Relaxed structures: MoReS2Te2

Sheets with different numbers of (100) layers were taken from layered MoReS2Te2, stacked as in the bulk. Indices refer to the conventional cell of the ordered crystal (Cm). Each sheet stands free in vacuum, and its atoms and in-plane lattice relaxed.

MoReS2Te2 (Cm), relaxed in PBE+D3(BJ) (GPAW):
{"group": "Cm", "cell": {"a": 13.2, "b": 3.262, "c": 5.608, "beta": 90.15}, "sites": [["Mo", "2a", 0.0001, 0, 0.0185], ["Re", "2a", 0.4994, 0, 0.4803], ["S", "2a", 0.1162, 0.5, 0.1665], ["S", "2a", 0.3943, 0.5, 0.6655], ["Te", "2a", 0.147, 0, 0.6697], ["Te", "2a", 0.3451, 0, 0.1655]]}

A sheet of MoReS2Te2 (Cm), 1 layer, relaxed in PBE+D3(BJ) (GPAW):
6
Lattice="5.6792 0 0 0 3.2305 0 0 0 16.9997" pbc="T T F"
Te 3.803 0 6.57
S 0.94 1.615 6.856
Mo 0.149 0 8.446
Re 2.667 1.615 8.465
S 3.802 0 9.824
Te 0.939 1.615 10.511

A sheet of MoReS2Te2 (Cm), 2 layers, relaxed in PBE+D3(BJ) (GPAW):
12
Lattice="5.6411 0 0 0 3.2523 0 0 0 23.6159" pbc="T T F"
Te 3.774 0 6.561
S 0.94 1.626 6.869
Mo 0.141 0 8.44
Re 2.675 1.626 8.46
S 3.774 0 9.829
Te 0.938 1.626 10.503
Te 3.798 1.626 13.137
S 0.955 0 13.525
Re 2.712 0 15.078
Mo 0.138 1.626 15.069
S 3.785 1.626 16.458
Te 0.963 0 17.113
